Relaxed structures: Zn2SiO4

In Zn2SiO4, every Zn atom was replaced by Cu or Cd. Each began in the structure of Zn2SiO4, and the atoms and the lattice relaxed within its symmetry.

Zn2SiO4 (I-42d), relaxed in CAM-B3LYP+SOC:
{"group": "I-42d", "cell": {"a": 7.014, "c": 6.479}, "sites": [["O", "16e", 0.018, 0.1911, 0.8574], ["Si", "4a", 0, 0, 0], ["Zn", "8d", 0.1524, 0.75, 0.625]]}

Cd2SiO4 (I-42d), relaxed in PBEsol:
{"group": "I-42d", "cell": {"a": 7.529, "c": 6.733}, "sites": [["Cd", "8d", 0.1968, 0.75, 0.625], ["O", "16e", 0.0164, 0.6849, 0.38], ["Si", "4a", 0, 0, 0]]}

Cd2SiO4 (I-42d), relaxed in r2SCAN:
{"group": "I-42d", "cell": {"a": 7.538, "c": 6.754}, "sites": [["Cd", "8d", 0.1982, 0.75, 0.625], ["O", "16e", 0.0184, 0.6833, 0.3793], ["Si", "4a", 0, 0, 0]]}

Cd2SiO4 (I-42d), relaxed in HSE06:
{"group": "I-42d", "cell": {"a": 7.55, "c": 6.791}, "sites": [["Cd", "8d", 0.1908, 0.75, 0.625], ["O", "16e", 0.0114, 0.6818, 0.3812], ["Si", "4a", 0, 0, 0]]}

Cd2SiO4 (I-42d), relaxed in CAM-B3LYP+SOC:
{"group": "I-42d", "cell": {"a": 7.567, "c": 6.786}, "sites": [["Cd", "8d", 0.1822, 0.75, 0.625], ["O", "16e", 0.0036, 0.68, 0.383], ["Si", "4a", 0, 0, 0]]}

Cd2SiO4 (I-42d), held on the lattice of Zn2SiO4, relaxed in PBEsol:
{"group": "I-42d", "cell": {"a": 7.019, "c": 6.427}, "sites": [["Cd", "8d", 0.1956, 0.75, 0.625], ["O", "16e", 0.0342, 0.7038, 0.362], ["Si", "4a", 0, 0, 0]]}

Cd2SiO4 (I-42d), held on the lattice of Zn2SiO4, relaxed in HSE06:
{"group": "I-42d", "cell": {"a": 7.031, "c": 6.47}, "sites": [["Cd", "8d", 0.1979, 0.75, 0.625], ["O", "16e", 0.0333, 0.699, 0.3662], ["Si", "4a", 0, 0, 0]]}
